Orthorhombic HfTi2Fe3Co3Ga3 from first principles

HfTi2Fe3Co3Ga3 was derived from HfFeCoGa (F-43m) by replacing 66.7% of the Hf by Ti in an ordered pattern.

Method
The DFT code relaxed the cell in r2SCAN, with the DFT code's soft PAW datasets, plane waves to 500 eV, Gaussian smearing of 0.1 eV. A copy was also relaxed with the hybrid HSE06 and PBEsol.

Computing times, on virtual CPUs of a shared AMD EPYC server
Method | k-points | One run
r2SCAN | 8×8×8 | 4.1 min on 1 CPU
PBEsol | 8×8×8 | 2.7 min on 1 CPU
r2SCAN (second run) | 8×8×8 | 2.2 min on 1 CPU
HSE06 | 8×8×8 | 89 s on 16 CPUs
One run is the wall time to compute the 12-atom cell from scratch, at fixed geometry with those k-points, plus any analysis of its bands, orbitals and charges, which differs between methods.

The properties listed below are for a state with no moment on Co or Fe. The density of states is a broadened average over interpolated bands, and can be 20% or more from the value at the Fermi level itself.

Structure
The crystal is orthorhombic (Imm2). Its primitive cell in POSCAR format:
HfTi2Fe3Co3Ga3
1.0
0 -2.9122 2.9122
-5.8319 0 0
-2.916 -2.913 -5.8252
Fe Co Ga Ti Hf
3 3 3 2 1
Direct
0.4968 0.7584 0.9936
0.8365 0.4187 0.673
0.1667 0.0721 0.3333
0.836 0.9096 0.6721
0.1667 0.5927 0.3333
0.4973 0.2483 0.9946
0.6667 0.8331 0.3333
0.9998 0.5004 0.9995
0.3336 0.1666 0.6671
0.9991 0.001 0.9981
0.3343 0.6658 0.6685
0.6667 0.3332 0.3333

Properties
Property | r2SCAN | HSE06 | PBEsol
Band gap (eV) | 0.07 | 1.00 | 0.00
Formation energy (eV/atom) | −0.327 | −0.177 | −0.499
Volume per atom (Å³) | 12.37 | 12.32 | 12.21
Bulk modulus (GPa) | 207 | n/a | 209
Density of states within 0.4 eV of E_F (states/eV per atom) | n/a | n/a | 0.41
Shear modulus (GPa) | 131 | n/a | 118

The r2SCAN gap is so narrow that the bands may be crossed or inverted.

Stability
At 0 K, PBEsol finds no imaginary vibration at the zone centre. Its r2SCAN energy of mixing from HfFeCoGa and TiFeCoGa in the F-43m structure is +8 meV/atom.